Relaxed structures: Fe2SeTe

A uniaxial stress strained Fe2SeTe along [001]. Positive strain is tensile. Indices refer to the conventional cell of the ordered crystal (Pmmn). On the hexagonal axes of the simpler crystal in which Se and Te aren't told apart, [001] is of the type <10-10>. The atoms and the rest of the lattice relaxed, so that the only stress is the imposed one.

Fe2SeTe (Pmmn), spin-polarized, relaxed in PBEsol (VASP):
{"group": "Pmmn", "origin": 2, "cell": {"a": 3.879, "b": 4.932, "c": 6.672}, "sites": [["Fe", "4e", 0.25, 0.0032, 0.2337], ["Se", "2b", 0.25, 0.75, 0.9191], ["Te", "2a", 0.25, 0.25, 0.586]]}

Fe2SeTe (Pmmn), -0.8% uniaxial strain along [001], spin-polarized, relaxed in PBEsol (VASP):
{"group": "Pmmn", "origin": 2, "cell": {"a": 3.887, "b": 4.94, "c": 6.619}, "sites": [["Fe", "4e", 0.25, 0.0034, 0.2336], ["Se", "2b", 0.25, 0.75, 0.9185], ["Te", "2a", 0.25, 0.25, 0.5866]]}

Fe2SeTe (Pmmn), -1.6% uniaxial strain along [001], spin-polarized, relaxed in PBEsol (VASP):
{"group": "Pmmn", "origin": 2, "cell": {"a": 3.895, "b": 4.949, "c": 6.565}, "sites": [["Fe", "4e", 0.25, 0.0035, 0.2336], ["Se", "2b", 0.25, 0.75, 0.9178], ["Te", "2a", 0.25, 0.25, 0.5872]]}

Fe2SeTe (Pmmn), -2.4% uniaxial strain along [001], spin-polarized, relaxed in PBEsol (VASP):
{"group": "Pmmn", "origin": 2, "cell": {"a": 3.902, "b": 4.96, "c": 6.512}, "sites": [["Fe", "4e", 0.25, 0.0036, 0.2334], ["Se", "2b", 0.25, 0.75, 0.917], ["Te", "2a", 0.25, 0.25, 0.5879]]}

Fe2SeTe (Pmmn), -2.4% uniaxial strain along [001], other dimensions held, spin-polarized, relaxed in PBEsol (VASP):
{"group": "Pmmn", "origin": 2, "cell": {"a": 3.879, "b": 4.932, "c": 6.512}, "sites": [["Fe", "4e", 0.25, 0.0036, 0.2335], ["Se", "2b", 0.25, 0.75, 0.9173], ["Te", "2a", 0.25, 0.25, 0.5876]]}
